Computed properties of Ta4Al5 (I4/mmm)

The starting structure is a calculated one from the Alexandria database (agm003266741).

How was it computed?
We optimised the atoms and lattice with plane-wave r2SCAN in our DFT code, keeping the symmetry. For comparison we relaxed it with PBEsol (our DFT code) and the machine-learned potential SevenNet-l3i5.

Computing times, on virtual CPUs of a shared AMD EPYC server
Method | k-points | One run
r2SCAN (our DFT code) | 9×9×9 | 50 s on 1 CPU
r2SCAN (VASP) | 9×9×9 | not given
PBEsol (our DFT code) | 9×9×9 | 42 s on 1 CPU
r2SCAN-L (VASP) | 9×9×9 | not given
r2SCAN+SOC (our DFT code) | 9×9×9 | 78 s on 2 CPUs
HSE06 (our DFT code) | 9×9×9 | 91 s on 12 CPUs
SevenNet-l3i5 | n/a | under 1 s on 1 CPU
One run is the wall time to compute the 9-atom cell from scratch, at fixed geometry with those k-points, plus any analysis of its bands, orbitals and charges, which differs between methods.

The density of states is a broadened average over interpolated bands, and can be 20% or more from the value at the Fermi level itself.

Where are the atoms?
The crystal is tetragonal (I4/mmm). Its primitive cell in JSON:
{"lattice_angstrom": [[-4.4114, 4.4114, 1.8879], [4.4114, -4.4114, 1.8879], [4.4114, 4.4114, -1.8879]], "species": ["Al", "Al", "Al", "Al", "Al", "Ta", "Ta", "Ta", "Ta"], "fractional": [[0.0, 0.0, 0.0], [0.3295, 0.3295, 0.6589], [0.6705, 0.6705, 0.3411], [0.3295, 0.6705, 0.0], [0.6705, 0.3295, 0.0], [0.0, 0.3197, 0.3197], [0.0, 0.6803, 0.6803], [0.3197, 0.0, 0.3197], [0.6803, 0.0, 0.6803]]}

What does the calculation predict?
Property | Method and value
Formation energy (eV/atom) | r2SCAN gives −0.282, PBEsol gives −0.232, SevenNet-l3i5 gives −0.297
Volume per atom (Å³) | r2SCAN gives 16.33, PBEsol gives 16.18, SevenNet-l3i5 gives 16.58
Bulk modulus (GPa) | PBEsol gives 156, SevenNet-l3i5 gives 152
Density of states at E_F (states/eV per atom) | r2SCAN gives 0.34, PBEsol gives 0.37

It has no band gap in r2SCAN, and the states at the Fermi level are mainly Ta d. It has none in HSE06 either. The force field EAM has no result, as it relaxes the parent to another structure.

What is known of its stability?
At 0 K, PBEsol finds no imaginary vibration at the zone centre.